Relaxed structures: AlB7N8

Hydrostatic pressure was applied to AlB7N8. The atoms and the lattice relaxed at each pressure.

AlB7N8 (Cm), unstable to distortion according to a learned potential, relaxed in r2SCAN+D3(BJ) (VASP):
{"group": "Cm", "cell": {"a": 14.322, "b": 2.557, "c": 8.827, "beta": 108.97}, "sites": [["Al", "2a", 0.1961, 0.5, 0.6856], ["B", "2a", 0.0016, 0.5, 0.2428], ["B", "2a", 0.0031, 0.5, 0.747], ["B", "2a", 0.0061, 0, 0.493], ["B", "2a", 0.2434, 0, 0.4429], ["B", "2a", 0.2567, 0, 0.9832], ["B", "2a", 0.2821, 0.5, 0.2327], ["B", "2a", 0.4993, 0.5, 0.9932], ["N", "2a", 0.0011, 0.5, 0.0767], ["N", "2a", 0.0021, 0, 0.3269], ["N", "2a", 0.0138, 0.5, 0.5829], ["N", "2a", 0.218, 0, 0.8173], ["N", "2a", 0.2228, 0.5, 0.5035], ["N", "2a", 0.2753, 0.5, 0.0694], ["N", "2a", 0.2806, 0, 0.3113], ["N", "2a", 0.4981, 0.5, 0.8252]]}

AlB7N8 (Cm), unstable to distortion according to a learned potential, relaxed in PBE+D3(BJ) (VASP):
{"group": "Cm", "cell": {"a": 14.451, "b": 2.564, "c": 8.846, "beta": 108.95}, "sites": [["Al", "2a", 0.1952, 0.5, 0.6848], ["B", "2a", 0.0021, 0.5, 0.2431], ["B", "2a", 0.0032, 0.5, 0.7469], ["B", "2a", 0.0058, 0, 0.493], ["B", "2a", 0.2429, 0, 0.4423], ["B", "2a", 0.257, 0, 0.9837], ["B", "2a", 0.2829, 0.5, 0.2334], ["B", "2a", 0.4998, 0.5, 0.9934], ["N", "2a", 0.0015, 0.5, 0.0769], ["N", "2a", 0.0024, 0, 0.327], ["N", "2a", 0.0125, 0.5, 0.5823], ["N", "2a", 0.2172, 0, 0.8176], ["N", "2a", 0.2219, 0.5, 0.5021], ["N", "2a", 0.276, 0.5, 0.0697], ["N", "2a", 0.281, 0, 0.3118], ["N", "2a", 0.4985, 0.5, 0.8255]]}

AlB7N8 (Cm), at 1 GPa, relaxed in r2SCAN+D3(BJ) (VASP):
{"group": "Cm", "cell": {"a": 13.898, "b": 2.554, "c": 8.849, "beta": 109.26}, "sites": [["Al", "2a", 0.1977, 0.5, 0.6856], ["B", "2a", 0.0016, 0.5, 0.7474], ["B", "2a", 0.0018, 0.5, 0.2437], ["B", "2a", 0.0048, 0, 0.4931], ["B", "2a", 0.245, 0, 0.4432], ["B", "2a", 0.2569, 0, 0.9824], ["B", "2a", 0.2805, 0.5, 0.2304], ["B", "2a", 0.4988, 0.5, 0.9941], ["N", "2a", 0.0011, 0.5, 0.0778], ["N", "2a", 0.002, 0, 0.3278], ["N", "2a", 0.0125, 0.5, 0.5832], ["N", "2a", 0.2214, 0, 0.8168], ["N", "2a", 0.2259, 0.5, 0.5053], ["N", "2a", 0.2739, 0.5, 0.0681], ["N", "2a", 0.2794, 0, 0.3086], ["N", "2a", 0.4968, 0.5, 0.8258]]}

AlB7N8 (Cm), at 1 GPa, relaxed in PBE+D3(BJ) (VASP):
{"group": "Cm", "cell": {"a": 13.981, "b": 2.561, "c": 8.869, "beta": 109.35}, "sites": [["Al", "2a", 0.1966, 0.5, 0.6848], ["B", "2a", 0.0014, 0.5, 0.7472], ["B", "2a", 0.0022, 0.5, 0.2439], ["B", "2a", 0.0044, 0, 0.493], ["B", "2a", 0.2444, 0, 0.4427], ["B", "2a", 0.2576, 0, 0.9831], ["B", "2a", 0.2815, 0.5, 0.2312], ["B", "2a", 0.4992, 0.5, 0.9942], ["N", "2a", 0.0016, 0.5, 0.078], ["N", "2a", 0.0022, 0, 0.3278], ["N", "2a", 0.0112, 0.5, 0.5825], ["N", "2a", 0.2212, 0, 0.8173], ["N", "2a", 0.2248, 0.5, 0.5039], ["N", "2a", 0.2749, 0.5, 0.0687], ["N", "2a", 0.2799, 0, 0.3091], ["N", "2a", 0.497, 0.5, 0.8259]]}

AlB7N8 (Cm), at 2 GPa, relaxed in r2SCAN+D3(BJ) (VASP):
{"group": "Cm", "cell": {"a": 13.474, "b": 2.552, "c": 8.887, "beta": 109.83}, "sites": [["Al", "2a", 0.2014, 0.5, 0.6862], ["B", "2a", 0.0011, 0.5, 0.7488], ["B", "2a", 0.0018, 0.5, 0.245], ["B", "2a", 0.0038, 0, 0.4937], ["B", "2a", 0.2457, 0, 0.4427], ["B", "2a", 0.2567, 0, 0.9812], ["B", "2a", 0.2752, 0.5, 0.2262], ["B", "2a", 0.4991, 0.5, 0.9957], ["N", "2a", 0.0015, 0.5, 0.0796], ["N", "2a", 0.0017, 0, 0.3291], ["N", "2a", 0.0119, 0.5, 0.5842], ["N", "2a", 0.2289, 0, 0.817], ["N", "2a", 0.2296, 0.5, 0.5072], ["N", "2a", 0.2701, 0.5, 0.0657], ["N", "2a", 0.2745, 0, 0.3035], ["N", "2a", 0.4969, 0.5, 0.8275]]}

AlB7N8 (Cm), at 2 GPa, relaxed in PBE+D3(BJ) (VASP):
{"group": "Cm", "cell": {"a": 13.535, "b": 2.559, "c": 8.908, "beta": 110.0}, "sites": [["Al", "2a", 0.2003, 0.5, 0.6852], ["B", "2a", 0.0009, 0.5, 0.7489], ["B", "2a", 0.0021, 0.5, 0.2456], ["B", "2a", 0.0032, 0, 0.4939], ["B", "2a", 0.2448, 0, 0.4416], ["B", "2a", 0.2578, 0, 0.9818], ["B", "2a", 0.2764, 0.5, 0.2268], ["B", "2a", 0.4995, 0.5, 0.9963], ["N", "2a", 0.0017, 0, 0.3294], ["N", "2a", 0.002, 0.5, 0.0801], ["N", "2a", 0.0103, 0.5, 0.5838], ["N", "2a", 0.2279, 0.5, 0.505], ["N", "2a", 0.2293, 0, 0.8171], ["N", "2a", 0.2714, 0.5, 0.0662], ["N", "2a", 0.2751, 0, 0.3037], ["N", "2a", 0.4972, 0.5, 0.828]]}

AlB7N8 (Cm), at 4 GPa, relaxed in r2SCAN+D3(BJ) (VASP):
{"group": "Cm", "cell": {"a": 12.845, "b": 2.548, "c": 8.928, "beta": 110.67}, "sites": [["Al", "2a", 0.2096, 0.5, 0.6892], ["B", "2a", 0.001, 0.5, 0.2463], ["B", "2a", 0.0012, 0.5, 0.7509], ["B", "2a", 0.0037, 0, 0.4951], ["B", "2a", 0.2478, 0, 0.4425], ["B", "2a", 0.2549, 0, 0.9789], ["B", "2a", 0.2642, 0.5, 0.2183], ["B", "2a", 0.4985, 0.5, 0.9973], ["N", "2a", 0.0006, 0.5, 0.0813], ["N", "2a", 0.0011, 0, 0.3306], ["N", "2a", 0.0126, 0.5, 0.5862], ["N", "2a", 0.2384, 0.5, 0.5118], ["N", "2a", 0.243, 0, 0.8197], ["N", "2a", 0.261, 0.5, 0.0602], ["N", "2a", 0.2646, 0, 0.2949], ["N", "2a", 0.4978, 0.5, 0.8299]]}

AlB7N8 (Cm), at 4 GPa, relaxed in PBE+D3(BJ) (VASP):
{"group": "Cm", "cell": {"a": 12.817, "b": 2.555, "c": 8.959, "beta": 110.73}, "sites": [["Al", "2a", 0.21, 0.5, 0.6891], ["B", "2a", 0.0009, 0.5, 0.7508], ["B", "2a", 0.0013, 0.5, 0.2466], ["B", "2a", 0.0031, 0, 0.4952], ["B", "2a", 0.2482, 0, 0.4424], ["B", "2a", 0.255, 0, 0.9792], ["B", "2a", 0.2638, 0.5, 0.218], ["B", "2a", 0.4986, 0.5, 0.9975], ["N", "2a", 0.0009, 0.5, 0.0815], ["N", "2a", 0.0013, 0, 0.3309], ["N", "2a", 0.011, 0.5, 0.5857], ["N", "2a", 0.2392, 0.5, 0.5118], ["N", "2a", 0.2443, 0, 0.8204], ["N", "2a", 0.2606, 0.5, 0.06], ["N", "2a", 0.264, 0, 0.2941], ["N", "2a", 0.4977, 0.5, 0.8301]]}
